Computed properties of Cu2FeSiTe4 (Fmm2)

The starting structure is that of Cu2FeSiSe4 (I-42m), with Se replaced by Te.

We optimised the atoms and lattice with plane-wave PBEsol in GPAW, keeping the symmetry. We then ran mBJ (VASP) and PBE+U (VASP; U = 5.3 eV on Fe d, U = 4 eV on Cu d) on the result.

Computing times, on virtual CPUs of a shared server
Method | k-points | One run
PBEsol (GPAW) | 4×4×3 | 3.1 min on 8 CPUs
PBE+U (VASP) | 4×4×3 | not given
mBJ (VASP) | 4×4×3 | not given
PBE0 (VASP) | 2×2×2 | not given
One run is the wall time to compute the 16-atom cell from scratch, at fixed geometry with those k-points, plus any analysis of its bands, orbitals and charges, which differs between methods.

The relaxed crystal lies within 0.1 Å of the higher symmetry I-42m. In a test of crystals so near a higher symmetry, about one in twenty had stopped over 1 meV per atom short of its minimum. Spin-orbit coupling is left out of the properties listed below, though the crystal holds Te. Bulk Cu2FeSiTe4 was computed with one antiparallel order, which can lower its symmetry. At its relaxed geometry under PBEsol, the parallel order ends about 30 meV per magnetic atom higher, and no other order was tried.

The crystal is orthorhombic (Fmm2). Its 16-atom cell in POSCAR format:
Cu2FeSiTe4
1.0
0 -4.1549 5.8557
0 4.1549 5.8557
-8.3342 0 0
Si Fe Cu Te
2 2 4 8
Direct
0.4995 0.4995 0
0.9995 0.9995 0.5
0.001 0.001 0
0.501 0.501 0.5
0.5 0 0.75
0 0.5 0.75
0 0.5 0.25
0.5 0 0.25
0.626 0.1191 0
0.1191 0.626 0
0.6272 0.6272 0.7483
0.1272 0.1272 0.7517
0.126 0.6191 0.5
0.6191 0.126 0.5
0.1272 0.1272 0.2483
0.6272 0.6272 0.2517

Property | Method and value
Band gap (eV) | PBEsol gives 0.00, mBJ gives 0.13, PBE+U gives 0.35
Formation energy (eV/atom) | PBEsol gives 0.018
Volume per atom (Å³) | PBEsol gives 25.35
Harmonic-mean electron mass (m_e) | PBE+U gives 0.459
Harmonic-mean hole mass (m_e) | PBE+U gives 0.26

It has no band gap in PBEsol. Local-orbital PBE in the program CP2K has no result, as it didn't converge within the allowed steps.

At 0 K, the machine-learned potential SevenNet-0 finds no imaginary vibration at the zone centre.